MnNiPI (P3m1)

This crystal was built from MnZnPI (P3m1; itself made from MnTe by substitution) by replacing Zn by Ni.

Structure relaxed by PBE in the program VASP. Relaxed separately: the machine-learned potential PET-OMat-S.

Computing times, on virtual CPUs of a shared server
Method | k-points | One run
PBE (VASP) | 13×13×6 | 3 min on 2 CPUs
PET-OMat-S | n/a | under 1 s on 1 CPU
One run is the wall time to compute the 4-atom cell from scratch, at fixed geometry with those k-points, plus any analysis of its bands, orbitals and charges, which differs between methods.

A machine-learned potential finds that this structure, once disturbed, distorts and gains at least 81 meV per atom. The density of states is a broadened average over interpolated bands, and can be 20% or more from the value at the Fermi level itself. The formation energy's elemental references include the I2 molecule, antiferromagnetic fcc Mn and orthorhombic P. The Fermi velocity is from interpolated bands, which at times puts it 10 to 20% too low. The spins were started parallel, and another order may lie lower.

data_MnNiPI
_symmetry_space_group_name_H-M 'P3m1'
_symmetry_Int_Tables_number 156
_cell_length_a 3.612
_cell_length_b 3.612
_cell_length_c 6.525
_cell_angle_alpha 90
_cell_angle_beta 90
_cell_angle_gamma 120
loop_
_atom_site_label
_atom_site_fract_x
_atom_site_fract_y
_atom_site_fract_z
P1 0.6667 0.3333 0.7362
Mn1 0 0 0.9408
Ni1 0 0 0.5785
I1 0.3333 0.6667 0.2444

Property | Method and value
Formation energy (eV/atom) | PBE gives −0.098, PET-OMat-S gives −0.115
Spin moment per atom (μB) | PBE gives 0.76
Volume per atom (Å³) | PBE gives 18.43, PET-OMat-S gives 18.62
Density of states at E_F (states/eV per atom) | PBE gives 0.53
Mean Fermi velocity (10⁵ m/s) | PBE gives 3.0

It has no band gap in PBE, and the states at the Fermi level are mainly Ni d and Mn d.

At 0 K, PET-OMat-S finds it unstable against strain.